Relaxed structures: TiTaMoCo

In TiTaMoCo, every Mo atom was replaced by Nb or W. Each began in the structure of TiTaMoCo, and the atoms and the lattice relaxed within its symmetry.

TiTaMoCo (F-43m), relaxed in PBEsol (our DFT code):
{"group": "F-43m", "cell": {"a": 6.143}, "sites": [["Co", "4d", 0.25, 0.25, 0.75], ["Mo", "4c", 0.25, 0.25, 0.25], ["Ta", "4b", 0, 0, 0.5], ["Ti", "4a", 0, 0, 0]]}

TiTaMoCo (F-43m), relaxed in LDA (VASP):
{"group": "F-43m", "cell": {"a": 6.097}, "sites": [["Co", "4d", 0.25, 0.25, 0.75], ["Mo", "4c", 0.25, 0.25, 0.25], ["Ta", "4b", 0, 0, 0.5], ["Ti", "4a", 0, 0, 0]]}

TiTaMoCo (F-43m), relaxed in TM (VASP):
{"group": "F-43m", "cell": {"a": 6.176}, "sites": [["Co", "4d", 0.25, 0.25, 0.75], ["Mo", "4c", 0.25, 0.25, 0.25], ["Ta", "4b", 0, 0, 0.5], ["Ti", "4a", 0, 0, 0]]}

TiTaMoCo (F-43m), relaxed in rSCAN (VASP):
{"group": "F-43m", "cell": {"a": 6.182}, "sites": [["Co", "4d", 0.25, 0.25, 0.75], ["Mo", "4c", 0.25, 0.25, 0.25], ["Ta", "4b", 0, 0, 0.5], ["Ti", "4a", 0, 0, 0]]}

TiTaMoCo (F-43m), relaxed in HSE06 (our DFT code):
{"group": "F-43m", "cell": {"a": 6.176}, "sites": [["Co", "4d", 0.25, 0.25, 0.75], ["Mo", "4c", 0.25, 0.25, 0.25], ["Ta", "4b", 0, 0, 0.5], ["Ti", "4a", 0, 0, 0]]}

TiTaNbCo (F-43m), relaxed in PBEsol (our DFT code):
{"group": "F-43m", "cell": {"a": 6.208}, "sites": [["Co", "4d", 0.25, 0.25, 0.75], ["Nb", "4c", 0.25, 0.25, 0.25], ["Ta", "4b", 0, 0, 0.5], ["Ti", "4a", 0, 0, 0]]}

TiTaNbCo (F-43m), relaxed in LDA (VASP):
{"group": "F-43m", "cell": {"a": 6.155}, "sites": [["Co", "4d", 0.25, 0.25, 0.75], ["Nb", "4c", 0.25, 0.25, 0.25], ["Ta", "4b", 0, 0, 0.5], ["Ti", "4a", 0, 0, 0]]}

TiTaNbCo (F-43m), relaxed in TM (VASP):
{"group": "F-43m", "cell": {"a": 6.242}, "sites": [["Co", "4d", 0.25, 0.25, 0.75], ["Nb", "4c", 0.25, 0.25, 0.25], ["Ta", "4b", 0, 0, 0.5], ["Ti", "4a", 0, 0, 0]]}

TiTaNbCo (F-43m), relaxed in rSCAN (VASP):
{"group": "F-43m", "cell": {"a": 6.259}, "sites": [["Co", "4d", 0.25, 0.25, 0.75], ["Nb", "4c", 0.25, 0.25, 0.25], ["Ta", "4b", 0, 0, 0.5], ["Ti", "4a", 0, 0, 0]]}

TiTaWCo (F-43m), relaxed in PBEsol (our DFT code):
{"group": "F-43m", "cell": {"a": 6.168}, "sites": [["Co", "4d", 0.25, 0.25, 0.75], ["Ta", "4b", 0, 0, 0.5], ["Ti", "4a", 0, 0, 0], ["W", "4c", 0.25, 0.25, 0.25]]}

TiTaWCo (F-43m), relaxed in LDA (VASP):
{"group": "F-43m", "cell": {"a": 6.123}, "sites": [["Co", "4d", 0.25, 0.25, 0.75], ["Ta", "4b", 0, 0, 0.5], ["Ti", "4a", 0, 0, 0], ["W", "4c", 0.25, 0.25, 0.25]]}

TiTaWCo (F-43m), relaxed in TM (VASP):
{"group": "F-43m", "cell": {"a": 6.2}, "sites": [["Co", "4d", 0.25, 0.25, 0.75], ["Ta", "4b", 0, 0, 0.5], ["Ti", "4a", 0, 0, 0], ["W", "4c", 0.25, 0.25, 0.25]]}

TiTaWCo (F-43m), relaxed in rSCAN (VASP):
{"group": "F-43m", "cell": {"a": 6.201}, "sites": [["Co", "4d", 0.25, 0.25, 0.75], ["Ta", "4b", 0, 0, 0.5], ["Ti", "4a", 0, 0, 0], ["W", "4c", 0.25, 0.25, 0.25]]}

TiTaWCo (F-43m), relaxed in HSE06 (our DFT code):
{"group": "F-43m", "cell": {"a": 6.206}, "sites": [["Co", "4d", 0.25, 0.25, 0.75], ["Ta", "4b", 0, 0, 0.5], ["Ti", "4a", 0, 0, 0], ["W", "4c", 0.25, 0.25, 0.25]]}

TiTaNbCo (F-43m), held on the lattice of TiTaMoCo, spin-polarized, relaxed in r2SCAN (our DFT code):
{"group": "F-43m", "cell": {"a": 6.184}, "sites": [["Co", "4d", 0.25, 0.25, 0.75], ["Nb", "4c", 0.25, 0.25, 0.25], ["Ta", "4b", 0, 0, 0.5], ["Ti", "4a", 0, 0, 0]]}

TiTaNbCo (F-43m), held on the lattice of TiTaMoCo, spin-polarized, relaxed in PBEsol (our DFT code):
{"group": "F-43m", "cell": {"a": 6.143}, "sites": [["Co", "4d", 0.25, 0.25, 0.75], ["Nb", "4c", 0.25, 0.25, 0.25], ["Ta", "4b", 0, 0, 0.5], ["Ti", "4a", 0, 0, 0]]}

TiTaNbCo (F-43m), held on the lattice of TiTaMoCo, spin-polarized, relaxed in LDA (VASP):
{"group": "F-43m", "cell": {"a": 6.097}, "sites": [["Co", "4d", 0.25, 0.25, 0.75], ["Nb", "4c", 0.25, 0.25, 0.25], ["Ta", "4b", 0, 0, 0.5], ["Ti", "4a", 0, 0, 0]]}

TiTaNbCo (F-43m), held on the lattice of TiTaMoCo, spin-polarized, relaxed in TM (VASP):
{"group": "F-43m", "cell": {"a": 6.176}, "sites": [["Co", "4d", 0.25, 0.25, 0.75], ["Nb", "4c", 0.25, 0.25, 0.25], ["Ta", "4b", 0, 0, 0.5], ["Ti", "4a", 0, 0, 0]]}

TiTaNbCo (F-43m), held on the lattice of TiTaMoCo, spin-polarized, relaxed in rSCAN (VASP):
{"group": "F-43m", "cell": {"a": 6.183}, "sites": [["Co", "4d", 0.25, 0.25, 0.75], ["Nb", "4c", 0.25, 0.25, 0.25], ["Ta", "4b", 0, 0, 0.5], ["Ti", "4a", 0, 0, 0]]}

TiTaNbCo (F-43m), held on the lattice of TiTaMoCo, spin-polarized, relaxed in HSE06 (our DFT code):
{"group": "F-43m", "cell": {"a": 6.176}, "sites": [["Co", "4d", 0.25, 0.25, 0.75], ["Nb", "4c", 0.25, 0.25, 0.25], ["Ta", "4b", 0, 0, 0.5], ["Ti", "4a", 0, 0, 0]]}
